Relaxed structures from a DFT study of N on Se's site in InSe (R3m)

They can include metastable forms and reference structures, such as a clean host or a free molecule. Learned potentials proposed many of the starting structures, and made any amorphous part.

A periodic cell (In24NSe23, net moment 1 μB), relaxed in HSE06:
48
Lattice="-8.0384 2.3205 -8.4174 -2.0096 -8.1217 -8.4174 -10.048 1.1602 8.4174" pbc="T T T"
In -10.026 -5.792 -14.063
Se -10.057 -3.458 -12.827
Se -10.051 -5.799 -9.729
Se -6.047 -5.797 -9.674
Se -12.064 -2.332 -9.662
Se -8.042 -2.332 -9.666
In -12.025 -4.654 -8.399
In -8.072 -4.659 -8.409
In -16.067 -4.644 -8.418
In -10.053 -1.147 -8.433
In -6.056 -1.194 -5.651
In -11.832 -4.76 -5.59
In -8.26 -4.774 -5.597
In -16.021 -4.652 -5.635
In -4.075 -4.649 -5.648
In -14.056 -1.164 -5.63
In -10.053 -1.152 -5.649
N -10.047 -5.802 -5.029
Se -13.98 -5.804 -4.403
Se -6.105 -5.812 -4.414
Se -12.024 -2.371 -4.406
Se -8.076 -2.388 -4.425
Se -16.073 -2.324 -4.387
Se -4.032 -2.331 -4.389
Se -6.004 1.142 -4.406
Se -14.095 1.2 -4.42
Se -10.026 1.166 -4.388
Se -12.051 -4.644 -1.268
Se -8.049 -4.649 -1.266
Se -14.069 -1.159 -1.272
Se -2.007 -1.155 -1.286
Se -16.069 2.341 -1.274
Se -10.034 -1.154 -1.242
Se -6.048 -1.156 -1.238
Se -12.038 2.321 -1.239
In -14.074 -3.484 -0.019
In -10.049 -3.481 -0.006
In -6.038 -3.487 0
In -16.079 0.012 -0.022
In -12.063 -0.008 -0.001
In -8.041 0.041 0.013
In -4.013 -0.004 -0.015
In -10.031 -3.448 2.776
In -12.06 -0.009 2.785
In -4.011 -0.012 2.768
In -8.033 0.256 2.828
Se -9.997 -1.107 4.006
In -10.052 1.157 8.404

A periodic cell (In24NSe23, charge -1), relaxed in HSE06:
48
Lattice="-8.0384 2.3205 -8.4174 -2.0096 -8.1217 -8.4174 -10.048 1.1602 8.4174" pbc="T T T"
In -10.024 -5.791 -14.069
Se -10.048 -3.451 -12.848
Se -10.051 -5.802 -9.721
Se -6.052 -5.804 -9.69
Se -12.067 -2.34 -9.677
Se -8.047 -2.341 -9.683
In -16.057 -4.652 -8.435
In -12.029 -4.659 -8.36
In -8.071 -4.665 -8.369
In -4.045 -4.654 -8.438
In -10.056 -1.172 -8.438
In -6.048 -1.167 -8.441
In -16.007 -4.654 -5.652
In -4.085 -4.654 -5.652
In -10.049 -1.165 -5.653
In -6.068 -1.205 -5.656
In -11.775 -4.791 -5.565
In -8.316 -4.804 -5.573
In -14.046 -1.151 -5.642
N -10.045 -5.797 -4.854
Se -13.983 -5.803 -4.412
Se -6.101 -5.809 -4.412
Se -12.028 -2.364 -4.418
Se -8.075 -2.386 -4.421
Se -16.071 -2.32 -4.412
Se -4.028 -2.328 -4.411
Se -5.996 1.144 -4.427
Se -14.092 1.202 -4.425
Se -10.027 1.167 -4.408
Se -12.057 -4.637 -1.263
Se -8.044 -4.646 -1.265
Se -14.073 -1.165 -1.267
Se -6.048 -1.158 -1.257
Se -2.009 -1.162 -1.269
Se -10.034 -1.147 -1.262
Se -16.071 2.325 -1.271
Se -12.037 2.32 -1.262
In -10.045 -3.464 -0.018
In -6.026 -3.48 -0.011
In -12.055 -0.002 -0.017
In -4.029 -0.003 -0.02
In -8.039 0.035 0.054
In -10.025 -3.421 2.763
In -12.051 0.001 2.768
In -4.021 -0.002 2.766
In -8.029 0.328 2.847
Se -10.001 -1.094 3.999
In -10.047 1.159 8.399

A periodic cell (In24NSe23, charge +1), relaxed in DD-RSH-CAM:
48
Lattice="-8.0384 2.3205 -8.4174 -2.0096 -8.1217 -8.4174 -10.048 1.1602 8.4174" pbc="T T T"
In -10.032 -5.796 -14.032
Se -10.06 -3.466 -12.798
Se -10.047 -5.793 -9.672
Se -6.031 -5.798 -9.681
Se -12.06 -2.315 -9.665
Se -8.036 -2.311 -9.671
In -16.067 -4.638 -8.416
In -12.052 -4.631 -8.396
In -8.036 -4.636 -8.408
In -10.048 -1.136 -8.436
In -8.284 -4.789 -5.56
In -16.025 -4.655 -5.603
In -4.078 -4.653 -5.614
In -14.06 -1.165 -5.598
In -6.06 -1.199 -5.619
In -10.053 -1.149 -5.62
In -12.048 2.304 -5.622
In -11.812 -4.776 -5.55
N -10.049 -5.808 -4.988
Se -13.977 -5.806 -4.386
Se -6.117 -5.815 -4.398
Se -12.025 -2.38 -4.394
Se -8.083 -2.399 -4.408
Se -16.077 -2.329 -4.36
Se -4.038 -2.337 -4.358
Se -6.01 1.138 -4.38
Se -14.1 1.201 -4.401
Se -10.03 1.163 -4.354
Se -12.052 -4.636 -1.262
Se -8.04 -4.641 -1.255
Se -14.061 -1.155 -1.265
Se -1.994 -1.145 -1.284
Se -16.064 2.339 -1.265
Se -10.039 -1.159 -1.247
Se -6.034 -1.157 -1.248
Se -12.046 2.326 -1.245
In -12.052 -6.955 -0.012
In -14.071 -3.48 -0.015
In -10.047 -3.481 -0.006
In -6.031 -3.477 0.004
In -16.072 0.015 -0.019
In -12.058 0 -0.005
In -8.036 0.011 0.014
In -4.006 -0.001 -0.02
In -10.035 -3.451 2.808
In -12.069 -0.013 2.815
In -8.032 0.274 2.869
Se -9.998 -1.106 4.02

A periodic cell (In24NSe23, net moment 1 μB), relaxed in DD-RSH-CAM:
48
Lattice="-8.0384 2.3205 -8.4174 -2.0096 -8.1217 -8.4174 -10.048 1.1602 8.4174" pbc="T T T"
In -10.028 -5.794 -14.049
Se -10.055 -3.458 -12.814
Se -10.052 -5.799 -9.752
Se -6.048 -5.807 -9.683
Se -12.067 -2.329 -9.676
Se -8.049 -2.328 -9.677
In -12.021 -4.654 -8.424
In -8.075 -4.662 -8.433
In -16.064 -4.642 -8.419
In -10.057 -1.149 -8.436
In -8.232 -4.759 -5.61
In -11.859 -4.744 -5.604
In -16.024 -4.646 -5.619
In -4.068 -4.646 -5.638
In -14.068 -1.171 -5.615
In -10.048 -1.152 -5.637
In -6.049 -1.19 -5.642
N -10.047 -5.801 -5.108
Se -13.972 -5.801 -4.39
Se -6.108 -5.805 -4.399
Se -12.023 -2.374 -4.395
Se -8.069 -2.395 -4.412
Se -16.077 -2.325 -4.359
Se -4.034 -2.333 -4.37
Se -6.002 1.143 -4.391
Se -14.094 1.204 -4.407
Se -10.029 1.164 -4.37
Se -12.054 -4.636 -1.269
Se -8.05 -4.648 -1.27
Se -14.061 -1.155 -1.284
Se -10.039 -1.153 -1.251
Se -2.007 -1.157 -1.29
Se -16.066 2.335 -1.275
Se -6.048 -1.16 -1.245
Se -12.041 2.319 -1.246
In -14.084 -3.477 -0.026
In -10.047 -3.476 -0.004
In -6.037 -3.487 -0.003
In -16.078 -0.002 -0.03
In -12.061 -0.007 -0.001
In -8.045 0.046 -0.005
In -4.014 -0.009 -0.017
In -10.029 -3.446 2.794
In -12.061 -0.012 2.8
In -4.007 -0.009 2.782
In -8.033 0.223 2.821
Se -9.994 -1.101 4.032
In -10.051 1.16 8.401

A periodic cell (In24NSe23, charge -1), relaxed in DD-RSH-CAM:
48
Lattice="-8.0384 2.3205 -8.4174 -2.0096 -8.1217 -8.4174 -10.048 1.1602 8.4174" pbc="T T T"
In -10.023 -5.788 -14.057
Se -10.05 -3.446 -12.837
Se -10.054 -5.801 -9.734
Se -6.048 -5.805 -9.699
Se -12.064 -2.337 -9.688
Se -8.049 -2.339 -9.696
In -4.041 -4.653 -8.451
In -12.03 -4.657 -8.37
In -8.071 -4.665 -8.38
In -16.054 -4.647 -8.44
In -10.055 -1.168 -8.447
In -11.76 -4.803 -5.556
In -8.329 -4.814 -5.564
In -16.008 -4.652 -5.638
In -4.087 -4.653 -5.646
In -14.051 -1.153 -5.631
In -10.051 -1.167 -5.643
In -6.066 -1.207 -5.649
N -10.044 -5.801 -4.882
Se -13.979 -5.801 -4.402
Se -6.106 -5.806 -4.403
Se -12.031 -2.371 -4.413
Se -8.074 -2.392 -4.417
Se -16.072 -2.321 -4.393
Se -4.029 -2.331 -4.397
Se -5.996 1.14 -4.415
Se -14.094 1.204 -4.415
Se -10.028 1.167 -4.4
Se -12.054 -4.641 -1.274
Se -8.046 -4.643 -1.273
Se -14.07 -1.162 -1.279
Se -6.045 -1.163 -1.268
Se -2.01 -1.161 -1.284
Se -10.034 -1.145 -1.269
Se -16.068 2.327 -1.276
Se -12.038 2.321 -1.271
In -10.047 -3.461 -0.023
In -6.024 -3.482 -0.019
In -16.096 -0.01 -0.036
In -12.055 0.001 -0.022
In -8.036 0.035 0.045
In -4.029 -0.005 -0.027
In -10.023 -3.418 2.778
In -12.053 0.002 2.782
In -4.023 0 2.777
In -8.031 0.338 2.86
Se -10.002 -1.091 4.015
In -10.049 1.157 8.392
